Relaxed structures: CeTe

Films of CeTe with (001) faces were cut to different thicknesses. Each has the bulk's composition, and bare surfaces. The in-plane lattice was held at the bulk's, and all atoms relaxed.

The (001) surface of CeTe (Fm-3m), 6.2 Å film, spin-polarized, relaxed in PBEsol (VASP):
4
Lattice="4.4068 0 0 0 4.4068 0 0 0 16.1179" pbc="T T F"
Te 0 0 6.196
Ce 2.203 2.203 6.79
Ce 0 0 9.328
Te 2.203 2.203 9.921
